Mg2PI (R-3m)

This crystal was derived from Ca2PI (R-3m) by replacing Ca by Mg.

VASP relaxed the cell in PBEsol, with PBE PAW potentials (Mg, P, I), a 520 eV cutoff, Gaussian smearing of 0.02 eV. That geometry also served for the hybrid HSE06@PBE (GPAW).

Computing times, on virtual CPUs of a shared Intel Xeon server
Method | k-points | One run
PBEsol (VASP) | 9×9×9 | not given
GLLB-SC (GPAW) | 9×9×9 | 2.6 min on 2 CPUs
HSE06@PBE (GPAW) | 5×5×5 | 7.8 min on 2 CPUs
One run is the wall time to compute the 4-atom cell from scratch, at fixed geometry with those k-points, plus any analysis of its bands, orbitals and charges, which differs between methods.

Spin-orbit coupling is left out of the properties listed below, though the crystal holds I. The formation energy's elemental references include the I2 molecule and orthorhombic P. The thermal expansion is from quasi-harmonic theory to first order, for the perfect crystal. Against 85 measured crystals, PBEsol's mean coefficient was typically 8% off in insulators and 12% in metals, mostly too low, and one time in ten a quarter off or more. The phonons were computed in supercells, with k-meshes of their own. The learned potential's expansion is only a rough guide: typically 10% off PBEsol's, and at times a third or more.

Band gap (eV): PBEsol gives 0.82, HSE06@PBE gives 1.63
Formation energy (eV/atom): PBEsol gives −0.844
Volume per atom (Å³): PBEsol gives 23.14
Mean linear thermal expansion coefficient at 300 K (10⁻⁶/K): PBEsol gives 21.4

In PBEsol the gap is indirect; the valence edge is mainly P p; the conduction edge is mainly Mg s. GLLB-SC in the program GPAW disagrees on the band gap, giving 2.56 eV. Local-orbital BLYP+D3(BJ) in the program SIESTA disagrees on the formation energy, giving −1.112 eV/atom.

At 0 K, PBEsol finds a vibration that is very soft or unstable, though LDA in the program GPAW finds no imaginary vibration at the zone centre.

data_Mg2PI
_symmetry_space_group_name_H-M 'R-3m'
_symmetry_Int_Tables_number 166
_cell_length_a 3.975
_cell_length_b 3.975
_cell_length_c 20.298
_cell_angle_alpha 90
_cell_angle_beta 90
_cell_angle_gamma 120
loop_
_atom_site_label
_atom_site_fract_x
_atom_site_fract_y
_atom_site_fract_z
P1 0 0 0.5
Mg1 0 0 0.2247
I1 0 0 0